Relaxed structures: Y2RuZnC

Biaxial strain was applied to Y2RuZnC in the (100) plane. Positive strain is tensile. Indices refer to the conventional cell of the ordered crystal (P4/mmm). The atoms and the rest of the lattice relaxed, so that the only stress is the imposed one.

Y2RuZnC (P4/mmm), unstable to distortion according to a learned potential, relaxed in PBEsol (our DFT code):
{"group": "P4/mmm", "cell": {"a": 4.892, "c": 3.855}, "sites": [["C", "1b", 0, 0, 0.5], ["Ru", "1a", 0, 0, 0], ["Y", "2e", 0, 0.5, 0.5], ["Zn", "1c", 0.5, 0.5, 0]]}

Y2RuZnC (P4/mmm), unstable to distortion according to a learned potential, relaxed in optPBE-vdW (VASP):
{"group": "P4/mmm", "cell": {"a": 4.964, "c": 3.901}, "sites": [["C", "1b", 0, 0, 0.5], ["Ru", "1a", 0, 0, 0], ["Y", "2e", 0, 0.5, 0.5], ["Zn", "1c", 0.5, 0.5, 0]]}

Y2RuZnC (P4/mmm), unstable to distortion according to a learned potential, relaxed in HSE06 (our DFT code):
{"group": "P4/mmm", "cell": {"a": 4.947, "c": 3.855}, "sites": [["C", "1b", 0, 0, 0.5], ["Ru", "1a", 0, 0, 0], ["Y", "2e", 0, 0.5, 0.5], ["Zn", "1c", 0.5, 0.5, 0]]}

Y2RuZnC (P4/mmm), -2% biaxial strain in the (100) plane, relaxed in r2SCAN (our DFT code):
{"group": "Pmmm", "cell": {"a": 3.793, "b": 4.853, "c": 4.986}, "sites": [["C", "1b", 0.5, 0, 0], ["Ru", "1a", 0, 0, 0], ["Y", "1d", 0.5, 0, 0.5], ["Y", "1f", 0.5, 0.5, 0], ["Zn", "1g", 0, 0.5, 0.5]]}

Y2RuZnC (P4/mmm), -2% biaxial strain in the (100) plane, relaxed in PBEsol (our DFT code):
{"group": "Pmmm", "cell": {"a": 3.778, "b": 4.794, "c": 4.925}, "sites": [["C", "1b", 0.5, 0, 0], ["Ru", "1a", 0, 0, 0], ["Y", "1d", 0.5, 0, 0.5], ["Y", "1f", 0.5, 0.5, 0], ["Zn", "1g", 0, 0.5, 0.5]]}

Y2RuZnC (P4/mmm), -2% biaxial strain in the (100) plane, relaxed in optPBE-vdW (VASP):
{"group": "Pmmm", "cell": {"a": 3.823, "b": 4.865, "c": 5.0}, "sites": [["C", "1b", 0.5, 0, 0], ["Ru", "1a", 0, 0, 0], ["Y", "1d", 0.5, 0, 0.5], ["Y", "1f", 0.5, 0.5, 0], ["Zn", "1g", 0, 0.5, 0.5]]}

Y2RuZnC (P4/mmm), -2% biaxial strain in the (100) plane, relaxed in HSE06 (our DFT code):
{"group": "Pmmm", "cell": {"a": 3.778, "b": 4.848, "c": 4.977}, "sites": [["C", "1b", 0.5, 0, 0], ["Ru", "1a", 0, 0, 0], ["Y", "1d", 0.5, 0, 0.5], ["Y", "1f", 0.5, 0.5, 0], ["Zn", "1g", 0, 0.5, 0.5]]}

Y2RuZnC (P4/mmm), -1% biaxial strain in the (100) plane, relaxed in r2SCAN (our DFT code):
{"group": "Pmmm", "cell": {"a": 3.831, "b": 4.903, "c": 4.969}, "sites": [["C", "1b", 0.5, 0, 0], ["Ru", "1a", 0, 0, 0], ["Y", "1d", 0.5, 0, 0.5], ["Y", "1f", 0.5, 0.5, 0], ["Zn", "1g", 0, 0.5, 0.5]]}

Y2RuZnC (P4/mmm), -1% biaxial strain in the (100) plane, relaxed in PBEsol (our DFT code):
{"group": "Pmmm", "cell": {"a": 3.817, "b": 4.843, "c": 4.908}, "sites": [["C", "1b", 0.5, 0, 0], ["Ru", "1a", 0, 0, 0], ["Y", "1d", 0.5, 0, 0.5], ["Y", "1f", 0.5, 0.5, 0], ["Zn", "1g", 0, 0.5, 0.5]]}

Y2RuZnC (P4/mmm), -1% biaxial strain in the (100) plane, relaxed in optPBE-vdW (VASP):
{"group": "Pmmm", "cell": {"a": 3.862, "b": 4.915, "c": 4.982}, "sites": [["C", "1b", 0.5, 0, 0], ["Ru", "1a", 0, 0, 0], ["Y", "1d", 0.5, 0, 0.5], ["Y", "1f", 0.5, 0.5, 0], ["Zn", "1g", 0, 0.5, 0.5]]}

Y2RuZnC (P4/mmm), -1% biaxial strain in the (100) plane, relaxed in HSE06 (our DFT code):
{"group": "Pmmm", "cell": {"a": 3.817, "b": 4.898, "c": 4.962}, "sites": [["C", "1b", 0.5, 0, 0], ["Ru", "1a", 0, 0, 0], ["Y", "1d", 0.5, 0, 0.5], ["Y", "1f", 0.5, 0.5, 0], ["Zn", "1g", 0, 0.5, 0.5]]}

Y2RuZnC (P4/mmm), +1% biaxial strain in the (100) plane, relaxed in r2SCAN (our DFT code):
{"group": "Pmmm", "cell": {"a": 3.909, "b": 4.936, "c": 5.002}, "sites": [["C", "1b", 0.5, 0, 0], ["Ru", "1a", 0, 0, 0], ["Y", "1d", 0.5, 0, 0.5], ["Y", "1f", 0.5, 0.5, 0], ["Zn", "1g", 0, 0.5, 0.5]]}

Y2RuZnC (P4/mmm), +1% biaxial strain in the (100) plane, relaxed in PBEsol (our DFT code):
{"group": "Pmmm", "cell": {"a": 3.894, "b": 4.876, "c": 4.941}, "sites": [["C", "1b", 0.5, 0, 0], ["Ru", "1a", 0, 0, 0], ["Y", "1d", 0.5, 0, 0.5], ["Y", "1f", 0.5, 0.5, 0], ["Zn", "1g", 0, 0.5, 0.5]]}

Y2RuZnC (P4/mmm), +1% biaxial strain in the (100) plane, relaxed in optPBE-vdW (VASP):
{"group": "Pmmm", "cell": {"a": 3.94, "b": 4.947, "c": 5.014}, "sites": [["C", "1b", 0.5, 0, 0], ["Ru", "1a", 0, 0, 0], ["Y", "1d", 0.5, 0, 0.5], ["Y", "1f", 0.5, 0.5, 0], ["Zn", "1g", 0, 0.5, 0.5]]}

Y2RuZnC (P4/mmm), +1% biaxial strain in the (100) plane, relaxed in HSE06 (our DFT code):
{"group": "Pmmm", "cell": {"a": 3.894, "b": 4.933, "c": 4.996}, "sites": [["C", "1b", 0.5, 0, 0], ["Ru", "1a", 0, 0, 0], ["Y", "1d", 0.5, 0, 0.5], ["Y", "1f", 0.5, 0.5, 0], ["Zn", "1g", 0, 0.5, 0.5]]}

Y2RuZnC (P4/mmm), +2% biaxial strain in the (100) plane, relaxed in r2SCAN (our DFT code):
{"group": "Pmmm", "cell": {"a": 3.948, "b": 4.92, "c": 5.051}, "sites": [["C", "1b", 0.5, 0, 0], ["Ru", "1a", 0, 0, 0], ["Y", "1d", 0.5, 0, 0.5], ["Y", "1f", 0.5, 0.5, 0], ["Zn", "1g", 0, 0.5, 0.5]]}

Y2RuZnC (P4/mmm), +2% biaxial strain in the (100) plane, relaxed in PBEsol (our DFT code):
{"group": "Pmmm", "cell": {"a": 3.932, "b": 4.861, "c": 4.989}, "sites": [["C", "1b", 0.5, 0, 0], ["Ru", "1a", 0, 0, 0], ["Y", "1d", 0.5, 0, 0.5], ["Y", "1f", 0.5, 0.5, 0], ["Zn", "1g", 0, 0.5, 0.5]]}

Y2RuZnC (P4/mmm), +2% biaxial strain in the (100) plane, relaxed in optPBE-vdW (VASP):
{"group": "Pmmm", "cell": {"a": 3.979, "b": 4.931, "c": 5.064}, "sites": [["C", "1b", 0.5, 0, 0], ["Ru", "1a", 0, 0, 0], ["Y", "1d", 0.5, 0, 0.5], ["Y", "1f", 0.5, 0.5, 0], ["Zn", "1g", 0, 0.5, 0.5]]}

Y2RuZnC (P4/mmm), +2% biaxial strain in the (100) plane, relaxed in HSE06 (our DFT code):
{"group": "Pmmm", "cell": {"a": 3.933, "b": 4.919, "c": 5.046}, "sites": [["C", "1b", 0.5, 0, 0], ["Ru", "1a", 0, 0, 0], ["Y", "1d", 0.5, 0, 0.5], ["Y", "1f", 0.5, 0.5, 0], ["Zn", "1g", 0, 0.5, 0.5]]}

Y2RuZnC (P4/mmm), +2% biaxial strain in the (100) plane, other dimensions held, relaxed in r2SCAN (our DFT code):
{"group": "Pmmm", "cell": {"a": 3.948, "b": 4.952, "c": 5.051}, "sites": [["C", "1b", 0.5, 0, 0], ["Ru", "1a", 0, 0, 0], ["Y", "1d", 0.5, 0, 0.5], ["Y", "1f", 0.5, 0.5, 0], ["Zn", "1g", 0, 0.5, 0.5]]}

Y2RuZnC (P4/mmm), +2% biaxial strain in the (100) plane, other dimensions held, relaxed in PBEsol (our DFT code):
{"group": "Pmmm", "cell": {"a": 3.932, "b": 4.892, "c": 4.989}, "sites": [["C", "1b", 0.5, 0, 0], ["Ru", "1a", 0, 0, 0], ["Y", "1d", 0.5, 0, 0.5], ["Y", "1f", 0.5, 0.5, 0], ["Zn", "1g", 0, 0.5, 0.5]]}

Y2RuZnC (P4/mmm), +2% biaxial strain in the (100) plane, other dimensions held, relaxed in optPBE-vdW (VASP):
{"group": "Pmmm", "cell": {"a": 3.979, "b": 4.964, "c": 5.064}, "sites": [["C", "1b", 0.5, 0, 0], ["Ru", "1a", 0, 0, 0], ["Y", "1d", 0.5, 0, 0.5], ["Y", "1f", 0.5, 0.5, 0], ["Zn", "1g", 0, 0.5, 0.5]]}

Y2RuZnC (P4/mmm), +2% biaxial strain in the (100) plane, other dimensions held, relaxed in HSE06 (our DFT code):
{"group": "Pmmm", "cell": {"a": 3.933, "b": 4.947, "c": 5.046}, "sites": [["C", "1b", 0.5, 0, 0], ["Ru", "1a", 0, 0, 0], ["Y", "1d", 0.5, 0, 0.5], ["Y", "1f", 0.5, 0.5, 0], ["Zn", "1g", 0, 0.5, 0.5]]}
